Trigonal Co5NiO8 from first principles

The starting structure is that of MgMn5O8 (I-4m2), with Mn replaced by Co, and Mg replaced by Ni.

Method
VASP relaxed the atoms and the lattice in PBE+U, with PBE PAW potentials (O, Co, Ni_pv), a 520 eV cutoff, Gaussian smearing of 0.05 eV, U = 3.32 eV on Co d, U = 6.2 eV on Ni d and 5×5×5 k-points along the computed cell's own vectors. r2SCAN was run once at that geometry, with no U, from the same starting spins. The spins are collinear and spin–orbit coupling is left out, so no moment has an orbital part. An atom's moment is the part within a sphere round it, so the atoms' moments needn't add up to the cell's. In a test, such moments on V to Ni lay typically 0.2 to 0.4 μB from measured ordered moments. In a test, a search of spin orders like the one below ended with antiparallel spins for three in four known antiferromagnets, and with parallel ones for seven in eight ferromagnets.

Computing times, on virtual CPUs of a shared Intel Xeon server
Method | k-points | Work | Runs | Total CPU time
PBE+U (VASP) | 5×5×5 | 1 cell of 14 atoms, relaxed | 47 | 28 h
r2SCAN (VASP) | 5×5×5 | 1 cell of 14 atoms, fixed geometry | 1 | 68 min
A total includes any relaxation, mostly from another method's geometry, and further runs for band edges, spin states, other properties or references, whose cells and meshes can differ.

The relaxed crystal lies within 0.1 Å of the higher symmetry F-43m. In a test of crystals so near a higher symmetry, about one in twenty had stopped over 1 meV per atom short of its minimum. The PBE+U formation energy is against the pure elements, each relaxed by the same method but with no U on Co or Ni. It includes the fitted corrections of Wang et al. (2021) that the Materials Project uses: −0.687 eV for each O, −1.638 eV for each Co and −2.541 eV for each Ni. In a test on known compounds, such values lay typically 0.05 eV per atom from measured enthalpies, and over 0.18 in one case of ten. It doesn't show whether the crystal is stable against other compounds.

Structure
The crystal is trigonal (R3m). Its 14-atom cell in extended XYZ format, in Å:
14
Lattice="-2.9135 2.865 4.086 2.8649 -2.8649 4.0516 2.9135 2.8649 -4.086" pbc="T T T"
O -0.015 1.273 4.957
O 0.001 4.131 1.115
O -1.299 2.858 2.934
O 1.274 2.858 2.915
O 1.618 2.858 -0.939
O 1.247 -0.007 3.16
O 2.899 1.577 0.871
O 0.001 1.585 1.115
Co 2.895 1.424 -1.046
Co -0.038 -0.007 8.12
Co -0.018 1.427 3.04
Co 1.443 2.858 0.995
Co 1.416 -0.007 5.068
Ni 2.855 -0.007 2.022

Spin moments in μB, in the same order of atoms:
PBE+U: −0.02 0.03 0.03 0.03 −0.02 0.00 −0.02 0.03 0.03 2.65 0.02 0.00 0.03 −1.79
r2SCAN: −0.06 0.04 0.04 0.04 −0.06 −0.01 −0.06 0.04 0.02 2.56 0.01 −0.01 0.02 −1.60

Results
Net spin moment of the 14-atom cell: PBE+U gives 1.00 μB, r2SCAN gives 1.00 μB
Formation energy: PBE+U gives −1.347 eV/atom
Volume: PBE+U gives 9.62 Å³ per atom

In PBE+U the state given has antiparallel spins that don't cancel, and a gap at the computed k-points. Its spins started with sizes of 0.6 μB on some of the Co and 1 μB on Ni. The crystal was first relaxed from a start with parallel spins, and two other patterns of signs were then tried at that geometry. The lower lay 4 meV per atom of Co or Ni below the first state, so it was relaxed in its turn and was taken further. The first had parallel spins, with a net moment of 5.00 μB for this cell. So small a difference leaves the true order open. While the symmetry was kept, the lowest of these states had partly filled d levels and no gap. So it was relaxed again with no symmetry, which lets the d orbitals fill otherwise. That lowered it by 99 meV per atom, and gave the structure and values here. The orders weren't compared again. Any distortions of under 0.02 Å were then averaged out. The crystal started in the space group I-4m2 and ended in R3m. That change may belong to this one state at 0 K, and need not be seen in a sample.